Relaxed structures from a DFT study of interstitial P in ZrO2 (P21/c)

They can include metastable forms and reference structures, such as a clean host or a free molecule. Learned potentials proposed many of the starting structures, and made any amorphous part.

A periodic cell (O48PZr24, charge -1), relaxed in DD-RSH-CAM:
73
Lattice="6.0144 -5.2253 -5.2696 6.0144 5.2253 -5.2696 3.4302 0 10.5104" pbc="T T T"
O 8.527 0.891 -7.1
Zr 10.21 -0.284 -6.777
Zr 7.372 -2.893 -6.423
Zr 7.353 2.426 -6.356
O 9.202 -2.013 -6.291
O 10.935 1.265 -5.4
O 11.573 -1.396 -5.228
O 6.26 -1.281 -5.157
O 6.183 4.02 -5.185
O 8.164 -3.626 -4.603
O 7.875 2.102 -4.39
Zr 9.929 -2.557 -4.31
P 9.233 -0.137 -4.238
Zr 9.787 2.898 -4.132
Zr 6.836 0.237 -3.758
Zr 12.005 0.185 -3.732
O 8.444 -1.355 -3.333
O 5.378 -3.877 -2.766
O 5.337 1.368 -2.768
O 10.655 1.553 -2.681
O 5.824 3.894 -2.555
O 11.001 -1.357 -2.482
O 5.78 -1.334 -2.508
O 7.708 -4.291 -1.885
O 2.496 0.782 -1.878
O 7.7 0.823 -1.905
O 12.861 0.886 -1.86
Zr 4.237 -0.25 -1.553
Zr 9.415 -0.224 -1.565
Zr 14.531 -0.22 -1.584
Zr 6.535 2.393 -1.166
Zr 6.501 -2.849 -1.094
O 8.263 3.472 -0.86
O 3.086 -1.745 -0.819
O 8.181 -1.688 -0.748
O 4.995 1.193 -0.165
O 10.101 1.241 -0.142
O 5.366 -1.301 0.146
O 10.53 -1.291 0.115
O 7.302 1.665 0.726
O 7.263 -3.559 0.751
O 12.421 1.717 0.776
Zr 8.96 -2.406 1.07
Zr 8.957 2.817 1.077
Zr 0.893 0.233 1.51
Zr 6.104 0.187 1.518
Zr 11.21 0.221 1.499
O 12.928 -0.872 1.799
O 2.668 -0.798 1.829
O 7.752 4.293 1.816
O 7.774 -0.945 1.858
O 9.664 -3.899 2.462
O 4.56 1.345 2.466
O 9.648 1.327 2.471
O 10.113 -1.357 2.73
O 10.089 3.865 2.726
O 4.963 -1.245 2.777
O 6.869 0.904 3.39
Zr 3.391 -0.197 3.721
Zr 8.566 -0.233 3.711
Zr 5.659 2.382 4.142
Zr 5.656 -2.798 4.168
O 7.368 -1.707 4.463
O 7.34 3.501 4.457
O 9.213 -3.933 5.101
O 4.087 1.264 5.101
O 9.202 1.255 5.103
O 4.517 -1.283 5.387
O 6.402 1.715 6.042
Zr 8.123 -2.411 6.338
Zr 8.106 2.864 6.342
Zr 5.219 0.197 6.757
O 6.927 -0.908 7.053

A periodic cell (O48PZr24, charge -2, net moment 1 μB), relaxed in DD-RSH-CAM:
73
Lattice="6.0144 -5.2253 -5.2696 6.0144 5.2253 -5.2696 3.4302 0 10.5104" pbc="T T T"
O 8.542 0.912 -7.13
Zr 10.239 -0.244 -6.779
Zr 7.38 -2.888 -6.415
Zr 7.328 2.403 -6.356
O 9.195 -1.972 -6.273
O 11.12 1.297 -5.49
O 11.548 -1.371 -5.21
O 6.239 -1.308 -5.153
O 6.18 4.02 -5.19
O 8.168 -3.635 -4.616
O 7.785 2.121 -4.376
P 9.196 0.05 -4.327
Zr 9.86 -2.447 -4.245
Zr 9.773 2.817 -4.175
Zr 12.055 0.203 -3.778
Zr 6.838 0.183 -3.728
O 8.356 -1.489 -3.141
O 5.406 -3.88 -2.818
O 5.31 1.372 -2.741
O 10.684 1.506 -2.694
O 11.021 -1.353 -2.504
O 5.744 -1.331 -2.499
O 5.831 3.892 -2.548
O 7.739 -4.302 -1.904
O 2.497 0.782 -1.874
O 7.669 0.846 -1.872
O 12.89 0.894 -1.875
Zr 9.389 -0.239 -1.65
Zr 14.541 -0.223 -1.582
Zr 4.231 -0.243 -1.521
Zr 6.588 -2.811 -1.147
Zr 6.496 2.389 -1.144
O 3.072 -1.774 -0.821
O 8.246 3.472 -0.847
O 8.19 -1.621 -0.66
O 4.97 1.216 -0.143
O 10.099 1.242 -0.148
O 5.357 -1.288 0.14
O 10.566 -1.3 0.111
O 7.288 1.671 0.747
O 7.337 -3.559 0.75
O 12.424 1.698 0.757
Zr 8.981 -2.384 1.09
Zr 8.96 2.802 1.065
Zr 0.918 0.218 1.496
Zr 6.069 0.191 1.514
Zr 11.214 0.212 1.489
O 12.939 -0.874 1.796
O 2.672 -0.841 1.828
O 7.769 4.297 1.807
O 7.757 -0.945 1.883
O 9.683 -3.902 2.466
O 4.546 1.349 2.474
O 9.641 1.317 2.468
O 10.113 -1.349 2.733
O 10.089 3.854 2.725
O 4.968 -1.274 2.779
O 6.85 0.899 3.399
Zr 3.404 -0.221 3.71
Zr 8.544 -0.238 3.714
Zr 5.652 2.389 4.139
Zr 5.651 -2.821 4.157
O 7.349 3.492 4.449
O 7.35 -1.71 4.47
O 9.219 -3.94 5.085
O 9.169 1.235 5.098
O 4.098 1.257 5.099
O 4.52 -1.292 5.384
O 6.404 1.716 6.049
Zr 8.114 -2.42 6.334
Zr 8.116 2.853 6.349
Zr 5.222 0.195 6.752
O 6.916 -0.918 7.061

A periodic cell (O48PZr24, charge -3), relaxed in DD-RSH-CAM:
73
Lattice="6.0144 -5.2253 -5.2696 6.0144 5.2253 -5.2696 3.4302 0 10.5104" pbc="T T T"
O 8.549 0.945 -7.18
Zr 10.271 -0.18 -6.783
Zr 7.395 -2.886 -6.419
Zr 7.303 2.388 -6.356
O 9.184 -1.931 -6.248
O 11.266 1.342 -5.588
O 11.55 -1.346 -5.209
O 6.162 4.023 -5.203
O 6.251 -1.318 -5.141
O 8.153 -3.626 -4.614
P 9.245 0.168 -4.409
O 7.696 2.126 -4.365
Zr 9.763 -2.36 -4.202
Zr 9.762 2.748 -4.219
Zr 12.073 0.236 -3.835
Zr 6.879 0.156 -3.707
O 5.428 -3.89 -2.877
O 8.239 -1.684 -2.88
O 5.302 1.355 -2.737
O 10.697 1.48 -2.693
O 11.009 -1.353 -2.507
O 5.716 -1.325 -2.497
O 5.832 3.89 -2.549
O 7.749 -4.339 -1.91
O 2.503 0.781 -1.868
O 7.674 0.855 -1.884
O 12.913 0.924 -1.91
Zr 9.375 -0.264 -1.679
Zr 14.533 -0.224 -1.596
Zr 4.232 -0.249 -1.499
Zr 6.74 -2.735 -1.223
Zr 6.465 2.386 -1.139
O 3.047 -1.791 -0.82
O 8.242 3.457 -0.846
O 8.174 -1.484 -0.51
O 10.106 1.233 -0.154
O 4.949 1.237 -0.139
O 5.341 -1.268 0.138
O 10.588 -1.323 0.125
O 7.407 -3.555 0.729
O 7.283 1.653 0.741
O 12.445 1.671 0.732
Zr 8.995 -2.365 1.135
Zr 8.951 2.79 1.056
Zr 0.928 0.193 1.479
Zr 6.037 0.197 1.513
Zr 11.224 0.211 1.477
O 2.674 -0.874 1.82
O 12.941 -0.884 1.798
O 7.765 4.292 1.79
O 7.726 -0.965 1.944
O 9.705 -3.906 2.465
O 9.634 1.305 2.462
O 4.531 1.353 2.476
O 10.076 3.843 2.723
O 4.975 -1.29 2.785
O 10.114 -1.342 2.75
O 6.844 0.91 3.4
Zr 3.409 -0.246 3.697
Zr 8.526 -0.24 3.726
Zr 5.639 2.388 4.136
Zr 5.652 -2.832 4.154
O 7.34 3.499 4.449
O 7.34 -1.7 4.497
O 9.225 -3.941 5.048
O 4.103 1.245 5.094
O 9.147 1.224 5.093
O 4.515 -1.302 5.388
O 6.41 1.703 6.052
Zr 8.121 -2.419 6.335
Zr 8.125 2.841 6.355
Zr 5.226 0.189 6.75
O 6.892 -0.945 7.076

A periodic cell (O48PZr24, net moment 1 μB), relaxed in DD-RSH-CAM:
73
Lattice="6.0144 -5.2253 -5.2696 6.0144 5.2253 -5.2696 3.4302 0 10.5104" pbc="T T T"
O 8.453 0.808 -7.06
Zr 10.217 -0.216 -6.782
Zr 7.317 -2.764 -6.401
Zr 7.36 2.39 -6.345
O 9.042 -1.698 -5.98
O 10.973 1.267 -5.33
O 6.27 -1.302 -5.131
O 11.445 -1.224 -5.128
O 6.096 3.821 -5.134
O 8.32 -3.584 -4.446
O 8.13 1.756 -4.42
Zr 9.966 -2.296 -4.151
Zr 9.93 2.725 -4.21
Zr 6.956 0.202 -3.743
Zr 12.152 0.238 -3.716
Zr 6.639 -5.043 -3.641
O 8.679 -0.9 -3.412
O 5.41 1.314 -2.771
O 10.562 1.331 -2.753
O 5.134 -3.831 -2.628
O 5.879 -1.347 -2.529
O 10.999 -1.319 -2.505
O 5.759 3.833 -2.466
O 2.616 1.052 -1.913
O 7.629 -4.369 -1.849
O 7.724 0.887 -1.847
O 12.884 0.928 -1.845
Zr 4.317 -0.183 -1.546
Zr 9.414 -0.221 -1.519
Zr 14.565 -0.234 -1.498
Zr 6.499 -2.832 -1.122
Zr 6.559 2.392 -1.124
O 3.159 -1.926 -0.869
O 8.225 -1.727 -0.806
O 8.256 3.537 -0.843
O 5.071 1.35 -0.139
O 10.106 1.284 -0.144
O 5.436 -1.269 0.119
O 10.52 -1.264 0.13
P 2.594 0.116 0.254
O 7.285 -3.504 0.777
O 7.33 1.729 0.777
O 12.41 1.722 0.786
Zr 8.966 -2.383 1.086
Zr 9.005 2.843 1.099
Zr 6.101 0.239 1.504
Zr 11.221 0.233 1.525
O 2.709 -0.753 1.698
O 7.775 -0.896 1.833
O 12.889 -0.919 1.855
O 7.821 4.33 1.86
O 9.681 -3.871 2.495
O 4.529 1.364 2.488
O 9.649 1.371 2.486
O 4.912 -1.34 2.75
O 10.074 -1.341 2.751
O 10.141 3.91 2.787
O 6.841 0.911 3.386
Zr 8.527 -0.207 3.733
Zr 3.404 -0.167 3.751
Zr 5.643 2.395 4.148
Zr 5.649 -2.819 4.167
O 7.336 -1.678 4.492
O 7.267 3.541 4.475
O 9.207 -3.909 5.123
O 9.238 1.212 5.132
O 4.055 1.271 5.12
O 4.537 -1.251 5.397
O 6.392 1.671 5.984
Zr 8.109 -2.381 6.383
Zr 8.059 2.796 6.369
Zr 5.214 0.225 6.803
O 6.928 -0.875 7.122

A periodic cell (O48PZr24, charge +4, atomic moments summing to 0.7 μB), relaxed in r2SCAN:
73
Lattice="6.0144 -5.2253 -5.2696 6.0144 5.2253 -5.2696 3.4302 0 10.5104" pbc="T T T"
O 8.536 0.966 -7.051
Zr 10.212 -0.22 -6.786
Zr 7.293 2.43 -6.358
O 9.074 -1.77 -6.08
O 10.928 1.252 -5.364
O 6.274 -1.257 -5.197
O 11.421 -1.333 -5.199
O 6.187 3.933 -5.153
O 8.158 -3.549 -4.456
O 8.149 1.875 -4.437
Zr 9.975 2.751 -4.168
Zr 9.911 -2.315 -4.12
Zr 7.029 0.255 -3.811
Zr 6.686 -5.057 -3.694
Zr 12.114 0.2 -3.743
O 8.718 -0.838 -3.519
O 5.272 -3.851 -2.72
O 5.994 -1.424 -2.66
O 5.368 1.334 -2.708
O 10.523 1.332 -2.74
O 11.02 -1.32 -2.528
O 5.786 3.873 -2.539
O 7.66 0.805 -1.851
O 12.856 0.886 -1.857
O 7.635 -4.485 -1.84
Zr 4.569 -0.325 -1.775
Zr 14.548 -0.219 -1.55
Zr 9.432 -0.224 -1.524
O 2.491 0.789 -1.482
Zr 6.639 2.479 -1.198
Zr 6.579 -2.89 -1.107
O 8.333 3.423 -0.989
O 8.304 -1.817 -0.885
O 3.019 -1.351 -0.63
O 10.034 1.265 -0.118
O 5.518 -1.346 0.009
O 10.572 -1.268 0.107
P 2.748 0.228 0.084
O 4.303 0.823 0.071
O 7.039 1.753 0.7
O 7.288 -3.52 0.79
O 12.383 1.736 0.764
Zr 8.996 -2.401 1.082
Zr 8.962 2.796 1.079
Zr 11.199 0.239 1.508
O 2.787 -0.592 1.575
Zr 6.079 0.147 1.568
O 7.8 -0.864 1.778
O 12.925 -0.852 1.814
O 7.812 4.322 1.772
O 9.724 -3.875 2.512
O 9.599 1.377 2.507
O 4.497 1.395 2.554
O 4.923 -1.344 2.709
O 10.105 -1.295 2.703
O 10.127 3.884 2.729
O 6.799 0.869 3.427
Zr 8.526 -0.185 3.713
Zr 3.442 -0.12 3.733
Zr 5.623 -2.844 4.147
Zr 10.711 -2.692 4.103
Zr 5.625 2.414 4.17
O 7.34 -1.715 4.419
O 7.348 3.47 4.442
O 9.2 -3.938 5.137
O 9.244 1.28 5.143
O 4.061 1.251 5.165
O 4.512 -1.274 5.381
O 6.37 1.684 6.143
Zr 8.104 -2.437 6.264
Zr 8.05 2.82 6.352
Zr 5.155 0.152 6.774
O 6.92 -0.941 7.144

A periodic cell (O48PZr24, charge +4, atomic moments summing to 0.7 μB), relaxed in r2SCAN:
73
Lattice="6.0144 -5.2253 -5.2696 6.0144 5.2253 -5.2696 3.4302 0 10.5104" pbc="T T T"
O 8.425 0.819 -6.929
Zr 10.111 -0.137 -6.725
Zr 7.325 -2.835 -6.398
Zr 7.291 2.494 -6.38
O 9.089 -1.801 -6.07
O 10.961 1.264 -5.381
O 6.229 -1.277 -5.178
O 11.379 -1.279 -5.204
O 6.24 4.007 -5.207
O 8.03 -3.455 -4.405
O 7.94 2.013 -4.226
Zr 9.722 -2.364 -4.11
Zr 6.836 -4.934 -3.798
Zr 12.133 0.205 -3.76
Zr 6.777 0.138 -3.75
O 8.6 -0.746 -3.474
O 10.562 1.318 -2.773
O 5.33 -3.95 -2.721
O 5.223 1.259 -2.661
P 7.993 2.837 -2.721
O 6.426 3.444 -2.714
O 5.823 -1.362 -2.557
O 10.938 -1.333 -2.548
O 7.709 1.272 -2.005
O 12.836 0.86 -1.854
O 7.689 -4.371 -1.847
O 2.437 0.8 -1.769
Zr 9.466 -0.185 -1.556
Zr 14.556 -0.202 -1.577
Zr 4.164 -0.275 -1.539
Zr 6.548 -2.833 -1.139
O 8.238 3.407 -1.139
O 8.223 -1.649 -0.868
Zr 6.158 2.294 -0.869
O 3.099 -1.861 -0.809
O 10.057 1.272 -0.141
O 4.74 1.186 0.013
O 5.467 -1.251 0.071
O 10.585 -1.237 0.086
O 7.242 1.674 0.722
O 7.26 -3.467 0.775
O 12.368 1.712 0.818
Zr 4.05 -2.446 1.035
Zr 8.985 -2.373 1.085
Zr 9.009 2.769 1.079
Zr 11.222 0.182 1.513
Zr 6.058 0.181 1.587
O 7.795 4.295 1.721
O 2.573 -0.95 1.813
O 7.793 -0.883 1.829
O 13.138 -0.858 1.886
O 9.611 -3.877 2.487
O 9.658 1.343 2.476
O 4.46 1.357 2.551
O 4.967 -1.323 2.718
O 10.145 -1.346 2.71
O 10.104 3.865 2.694
O 6.827 0.895 3.436
Zr 8.545 -0.23 3.712
Zr 3.463 -0.077 3.758
Zr 5.635 -2.833 4.139
Zr 5.641 2.425 4.146
O 7.327 -1.729 4.449
O 7.367 3.479 4.433
O 9.164 -3.933 5.119
O 4.062 1.314 5.159
O 9.232 1.269 5.155
O 4.452 -1.258 5.345
O 6.37 1.748 6.08
Zr 8.07 -2.416 6.336
Zr 8.092 2.764 6.298
Zr 5.175 0.213 6.783
O 6.882 -0.91 7.071

A periodic cell (O48PZr24, charge +4, atomic moments summing to 0.7 μB), relaxed in r2SCAN:
73
Lattice="6.0144 -5.2253 -5.2696 6.0144 5.2253 -5.2696 3.4302 0 10.5104" pbc="T T T"
Zr 10.593 -0.317 -7.05
O 8.514 0.794 -6.779
Zr 7.286 -2.798 -6.362
O 9.042 -1.34 -5.914
O 11.529 -1.354 -5.258
P 8.759 0.224 -5.198
O 10.326 0.831 -5.205
O 6.277 3.97 -5.201
O 6.189 -1.294 -5.147
O 8.164 1.662 -4.462
O 8.15 -3.359 -4.444
Zr 9.974 -2.474 -4.168
O 8.811 -0.599 -3.693
Zr 6.686 0.166 -3.684
Zr 12.089 0.151 -3.707
O 5.372 -3.891 -2.715
O 5.27 1.361 -2.72
O 10.512 1.395 -2.712
O 5.997 3.798 -2.66
O 10.948 -1.344 -2.563
O 5.79 -1.349 -2.537
O 7.662 -4.414 -1.849
O 7.638 0.752 -1.84
O 12.815 0.868 -1.842
O 2.515 0.965 -1.782
Zr 14.54 -0.187 -1.554
Zr 4.189 -0.219 -1.51
Zr 9.46 -0.118 -1.54
Zr 6.641 -2.749 -1.194
Zr 6.573 2.337 -1.11
O 8.328 -1.795 -0.989
O 8.301 3.411 -0.881
O 3.049 -1.76 -0.803
O 4.914 1.25 -0.091
O 10.077 1.252 -0.102
O 5.407 -1.338 0.071
O 10.525 -1.269 0.115
O 7.043 -3.47 0.706
O 7.284 1.704 0.791
O 12.386 1.684 0.872
Zr 8.96 -2.43 1.079
Zr 3.9 -2.32 1.149
Zr 8.992 2.827 1.078
Zr 1.014 0.248 1.461
Zr 6.097 0.196 1.525
Zr 11.172 0.156 1.512
O 7.812 -0.902 1.774
O 2.706 -0.843 1.756
O 7.796 4.359 1.782
O 12.939 -0.939 1.87
O 9.597 -3.85 2.505
O 4.509 1.336 2.529
O 9.716 1.355 2.515
O 5.002 -1.321 2.743
O 10.124 -1.341 2.734
O 10.104 3.926 2.703
O 6.841 0.885 3.412
Zr 3.412 -0.221 3.749
Zr 8.531 -0.22 3.722
Zr 5.622 2.382 4.15
Zr 10.704 2.535 4.103
Zr 5.625 -2.816 4.169
O 7.346 -1.754 4.444
O 7.341 3.506 4.424
O 9.243 -3.946 5.14
O 9.2 1.29 5.144
O 4.022 1.267 5.152
O 4.556 -1.265 5.374
O 6.373 1.732 6.033
Zr 8.109 2.794 6.275
Zr 8.048 -2.406 6.351
Zr 5.182 0.239 6.776
O 6.906 -0.856 7.087

A periodic cell (O48PZr24, charge +2, atomic moments summing to 0.7 μB), relaxed in r2SCAN:
73
Lattice="6.0144 -5.2253 -5.2696 6.0144 5.2253 -5.2696 3.4302 0 10.5104" pbc="T T T"
O 8.566 0.971 -7.098
Zr 10.359 -0.192 -6.829
Zr 7.345 -2.836 -6.36
O 9.157 -1.902 -6.166
O 11.049 1.351 -5.391
O 11.459 -1.268 -5.177
O 6.287 3.941 -5.158
O 6.186 -1.307 -5.107
P 8.749 0.137 -4.959
O 8.108 -3.431 -4.387
O 8.244 1.582 -4.429
Zr 9.931 -2.53 -4.208
Zr 12.111 0.228 -3.761
O 8.637 -0.758 -3.603
Zr 6.568 0.17 -3.607
O 5.386 -3.898 -2.751
O 10.488 1.354 -2.77
O 5.211 1.383 -2.683
O 10.901 -1.344 -2.561
O 5.773 -1.362 -2.477
O 5.88 3.867 -2.547
O 7.617 0.838 -1.863
O 7.691 -4.392 -1.806
O 2.44 0.789 -1.751
O 12.806 0.854 -1.828
Zr 14.554 -0.191 -1.552
Zr 4.164 -0.234 -1.467
Zr 9.431 -0.164 -1.496
Zr 6.567 -2.836 -1.108
Zr 6.517 2.412 -1.101
O 8.278 -1.723 -0.881
O 8.264 3.451 -0.849
O 3.051 -1.767 -0.747
O 4.93 1.257 -0.083
O 10.047 1.268 -0.115
O 5.443 -1.23 0.123
O 10.58 -1.245 0.104
O 7.293 -3.455 0.824
O 12.359 1.743 0.798
O 7.252 1.765 0.811
Zr 9.017 -2.393 1.099
Zr 3.976 -2.305 1.132
Zr 8.983 2.845 1.088
Zr 0.944 0.203 1.524
Zr 6.138 0.224 1.546
Zr 11.196 0.219 1.535
O 2.679 -0.893 1.808
O 7.855 -0.849 1.807
O 12.967 -0.814 1.801
O 7.804 4.369 1.791
O 9.639 -3.863 2.504
O 4.521 1.316 2.522
O 9.631 1.363 2.531
O 5.024 -1.333 2.747
O 10.119 3.892 2.716
O 10.158 -1.324 2.772
O 6.837 0.882 3.471
Zr 3.415 -0.218 3.747
Zr 8.545 -0.225 3.748
Zr 10.72 2.469 4.098
Zr 5.638 -2.828 4.156
Zr 5.628 2.413 4.151
O 7.361 -1.767 4.422
O 7.37 3.494 4.429
O 4.065 1.281 5.138
O 9.21 -3.981 5.15
O 9.221 1.285 5.194
O 4.55 -1.261 5.371
O 6.359 1.781 6.096
Zr 8.067 -2.456 6.356
Zr 8.075 2.878 6.35
Zr 5.206 0.227 6.773
O 6.955 -0.849 7.07
